Computed properties of Co3Ge4 (C2/m)

The starting structure is a calculated one from the Alexandria database (agm005534534).

The geometry is from r2SCAN (500 eV cutoff) under symmetry constraints. Values from the hybrid HSE06, PBEsol and the machine-learned potential PET-OMat-S follow a separate relaxation.

Computing times, on virtual CPUs of a shared AMD EPYC server
Method | k-points | One run
r2SCAN | 11×11×8 | 2.3 min on 1 CPU
PBEsol | 11×11×8 | 84 s on 1 CPU
r2SCAN (second run) | 11×11×8 | 3.6 min on 4 CPUs
HSE06 | 9×9×7 | 55 s on 8 CPUs
PET-OMat-S | n/a | under 1 s on 1 CPU
One run is the wall time to compute the 7-atom cell from scratch, at fixed geometry with those k-points, plus any analysis of its bands, orbitals and charges, which differs between methods.

The properties listed below are for a state with no moment on Co. HSE06 tends to make a metal's bands too wide and its moments too large, so a GGA is often nearer to measurement. The density of states is a broadened average over interpolated bands, and can be 20% or more from the value at the Fermi level itself.

The crystal is monoclinic (C2/m). Its primitive cell in extended XYZ format, in Å:
7
Lattice="5.6197 -1.8403 -0.02 5.6197 1.8403 -0.02 -0.9505 0 4.6768" pbc="T T T"
Co 0 0 0
Co 1.997 0 1.556
Co 8.292 0 3.081
Ge 1.238 0 3.841
Ge 9.051 0 0.796
Ge 4.245 0 3.192
Ge 6.044 0 1.445

Property | Method and value
Formation energy (eV/atom) | r2SCAN gives 0.003, HSE06 gives 0.130, PBEsol gives −0.220, PET-OMat-S gives −0.161
Volume per atom (Å³) | r2SCAN gives 13.81, HSE06 gives 13.62, PBEsol gives 13.65, PET-OMat-S gives 14.24
Bulk modulus (GPa) | r2SCAN gives 151, PBEsol gives 155, PET-OMat-S gives 133
Density of states at E_F (states/eV per atom) | r2SCAN gives 0.74, HSE06 gives 0.48, PBEsol gives 0.79
Shear modulus (GPa) | r2SCAN gives 58, PBEsol gives 58, PET-OMat-S gives 58
Debye temperature from elasticity (K) | r2SCAN gives 374, PBEsol gives 373, PET-OMat-S gives 375

It has no band gap in r2SCAN, and the states at the Fermi level are mainly Co d. It has none in HSE06 either.

At 0 K, PBEsol finds no imaginary vibration at the zone centre.